Relaxed structures: CoAuSi2

Films of CoAuSi2 with (100) faces were cut to different thicknesses. Each has the bulk's composition, and bare surfaces. Indices refer to the conventional cell of the ordered crystal (Pmn21). The in-plane lattice was held at the bulk's, and all atoms relaxed.

The (100) surface of CoAuSi2 (Pmn21), 3.5 Å film, relaxed in PBE (Quantum ESPRESSO):
8
Lattice="5.4758 0 0 0 5.9263 0 0 0 14.7624" pbc="T T F"
Au 1.545 4.9 6.179
Si 2.579 2.641 6.499
Co 4.033 4.257 6.935
Si 0.258 3.018 7.304
Si 5.218 0.054 7.458
Co 1.443 1.294 7.828
Si 2.897 5.604 8.264
Au 3.931 1.937 8.583

The (100) surface of CoAuSi2 (Pmn21), 5.3 Å film, relaxed in PBE (Quantum ESPRESSO):
12
Lattice="5.4758 0 0 0 5.9263 0 0 0 16.5249" pbc="T T F"
Si 4.839 0.195 6.391
Au 1.433 4.924 6.484
Si 2.393 2.608 6.675
Co 4.135 4.077 6.938
Co 1.477 1.291 8.262
Au 4.233 1.738 8.262
Si 0.444 3.424 8.262
Si 3.078 5.498 8.262
Co 4.135 4.077 9.587
Si 2.393 2.608 9.85
Au 1.433 4.924 10.041
Si 4.839 0.195 10.134

The (100) surface of CoAuSi2 (Pmn21), 7.0 Å film, relaxed in PBE (Quantum ESPRESSO):
16
Lattice="5.4758 0 0 0 5.9263 0 0 0 18.2873" pbc="T T F"
Si 4.613 0.183 6.206
Au 1.273 4.981 6.525
Si 2.233 2.593 6.707
Co 4.024 4.082 6.906
Au 4.116 1.758 8.173
Si 0.338 3.422 8.25
Si 3.05 5.457 8.291
Co 1.404 1.231 8.414
Co 4.072 4.194 9.873
Si 5.138 0.459 10.038
Si 2.426 2.494 9.996
Au 1.36 4.721 10.114
Co 1.452 1.118 11.382
Si 3.243 5.556 11.581
Au 4.203 2.018 11.762
Si 0.862 3.146 12.081
